Relaxed structures: Fe2CoPt2Ir3

Biaxial strain was applied to Fe2CoPt2Ir3 in the (010) plane. Positive strain is tensile. Indices refer to the conventional cell of the ordered crystal (Pmm2). The atoms and the rest of the lattice relaxed, so that the only stress is the imposed one.

Fe2CoPt2Ir3 (Pmm2), -1% biaxial strain in the (010) plane, spin-polarized, relaxed in PBEsol (VASP):
{"group": "Pmm2", "cell": {"a": 3.674, "b": 3.839, "c": 7.45}, "sites": [["Co", "1b", 0, 0.5, 0.7467], ["Fe", "1a", 0, 0, 0.5083], ["Fe", "1a", 0, 0, 0.992], ["Ir", "1c", 0.5, 0, 0.253], ["Ir", "1c", 0.5, 0, 0.747], ["Ir", "1d", 0.5, 0.5, 0.5079], ["Pt", "1b", 0, 0.5, 0.2532], ["Pt", "1d", 0.5, 0.5, 0.9919]]}

Fe2CoPt2Ir3 (Pmm2), -2% biaxial strain in the (010) plane, spin-polarized, relaxed in PBEsol (VASP):
{"group": "Pmm2", "cell": {"a": 3.637, "b": 3.877, "c": 7.374}, "sites": [["Co", "1b", 0, 0.5, 0.7467], ["Fe", "1a", 0, 0, 0.5077], ["Fe", "1a", 0, 0, 0.9925], ["Ir", "1c", 0.5, 0, 0.2527], ["Ir", "1c", 0.5, 0, 0.7473], ["Ir", "1d", 0.5, 0.5, 0.5089], ["Pt", "1b", 0, 0.5, 0.2529], ["Pt", "1d", 0.5, 0.5, 0.9912]]}

Fe2CoPt2Ir3 (Pmm2), -3% biaxial strain in the (010) plane, spin-polarized, relaxed in PBEsol (VASP):
{"group": "Pmm2", "cell": {"a": 3.599, "b": 3.917, "c": 7.299}, "sites": [["Co", "1b", 0, 0.5, 0.7465], ["Fe", "1a", 0, 0, 0.5071], ["Fe", "1a", 0, 0, 0.9931], ["Ir", "1c", 0.5, 0, 0.2525], ["Ir", "1c", 0.5, 0, 0.7476], ["Ir", "1d", 0.5, 0.5, 0.51], ["Pt", "1b", 0, 0.5, 0.2527], ["Pt", "1d", 0.5, 0.5, 0.9905]]}

Fe2CoPt2Ir3 (Pmm2), -3% biaxial strain in the (010) plane, other dimensions held, spin-polarized, relaxed in PBEsol (VASP):
{"group": "Pmm2", "cell": {"a": 3.599, "b": 3.801, "c": 7.299}, "sites": [["Co", "1b", 0, 0.5, 0.7472], ["Fe", "1a", 0, 0, 0.5081], ["Fe", "1a", 0, 0, 0.9921], ["Ir", "1c", 0.5, 0, 0.2526], ["Ir", "1c", 0.5, 0, 0.7474], ["Ir", "1d", 0.5, 0.5, 0.5088], ["Pt", "1b", 0, 0.5, 0.2526], ["Pt", "1d", 0.5, 0.5, 0.9912]]}
